Trigonal Mg2Mn2Ta2O9 from first principles

The starting structure is Materials Project mp-1210629.

VASP relaxed the atoms and the lattice in PBE+U, with PBE PAW potentials (O, Mg, Mn_pv, Ta_pv), a 520 eV cutoff, Gaussian smearing of 0.05 eV, U = 3.9 eV on Mn d and 5×5×2 k-points along the computed cell's own vectors. r2SCAN was run once at that geometry, with no U, from the same starting spins. The spins are collinear and spin–orbit coupling is left out, so no moment has an orbital part. An atom's moment is the part within a sphere round it, so the atoms' moments needn't add up to the cell's. In a test, such moments on V to Ni lay typically 0.2 to 0.4 μB from measured ordered moments. In a test, a search of spin orders like the one below ended with antiparallel spins for three in four known antiferromagnets, and with parallel ones for seven in eight ferromagnets.

Computing times, on virtual CPUs of a shared Intel Xeon server
Method | k-points | Work | Runs | Total CPU time
PBE+U (VASP) | 5×5×2 | 1 cell of 30 atoms, relaxed | 6 | 2 h
r2SCAN (VASP) | 5×5×2 | 1 cell of 30 atoms, fixed geometry | 1 | 44 min
A total includes any relaxation, mostly from another method's geometry, and further runs for band edges, spin states, other properties or references, whose cells and meshes can differ.

The PBE+U formation energy is against the pure elements, each relaxed by the same method but with no U on Mn. It includes the fitted corrections of Wang et al. (2021) that the Materials Project uses: −0.687 eV for each O and −1.668 eV for each Mn. In a test on known compounds, such values lay typically 0.05 eV per atom from measured enthalpies, and over 0.18 in one case of ten. It doesn't show whether the crystal is stable against other compounds.

The crystal is trigonal (P-3c1). Its 30-atom cell in extended XYZ format, in Å:
30
Lattice="5.2768 0 0 -2.6384 4.5699 0 0 0 14.4784" pbc="T T T"
O 1.52 0 10.859
O 3.757 0 3.62
O -0.76 1.316 10.859
O -1.879 3.254 3.62
O 1.879 3.254 10.859
O 0.76 1.316 3.62
O 1.001 1.407 8.52
O 1.638 3.163 5.959
O 3.558 0.163 8.52
O 0.718 1.57 13.198
O -0.92 4.407 5.959
O 1.921 3 1.281
O 3.356 3 8.52
O -1.638 3.163 13.198
O -0.718 1.57 5.959
O 4.276 1.407 1.281
O 0.92 4.407 13.198
O 1.718 0.163 1.281
Mg 0 3.047 11.712
Mg 2.638 1.523 2.767
Mg 2.638 1.523 10.006
Mg 0 3.047 4.473
Mn 0 3.047 7.526
Mn 2.638 1.523 6.952
Mn 2.638 1.523 14.192
Mn 0 3.047 0.287
Ta 0 0 9.353
Ta 0 0 5.125
Ta 0 0 12.364
Ta 0 0 2.114

Spin moments in μB, in the same order of atoms:
PBE+U: 0.00 0.00 0.00 0.00 0.00 0.00 0.00 0.00 0.00 0.00 0.00 0.00 0.00 0.00 0.00 0.00 0.00 0.00 0.00 0.00 0.00 0.00 4.61 −4.61 −4.61 4.61 0.00 0.00 0.00 0.00
r2SCAN: 0.00 0.00 0.00 0.00 0.00 0.00 0.00 0.00 0.00 0.00 0.00 0.00 0.00 0.00 0.00 0.00 0.00 0.00 0.00 0.00 0.00 0.00 4.52 −4.52 −4.52 4.52 0.00 0.00 0.00 0.00

Net spin moment of the 30-atom cell: PBE+U gives 0.00 μB, r2SCAN gives 0.00 μB
Formation energy: PBE+U gives −2.978 eV/atom
Volume: PBE+U gives 11.64 Å³ per atom

In PBE+U the state given has antiparallel spins that cancel, and a gap at the computed k-points. Its spins started with sizes of 5 μB on Mn. The crystal was first relaxed from a start with parallel spins, and two other patterns of signs were then tried at that geometry. The lower lay 33 meV per atom of Mn below the first state, so it was relaxed in its turn and is the one given. The first had parallel spins, with a net moment of 20.00 μB for this cell. An order that wasn't tried may lie lower. The relaxation kept the symmetry of the atoms and their starting spins. Any distortions of under 0.02 Å were then averaged out.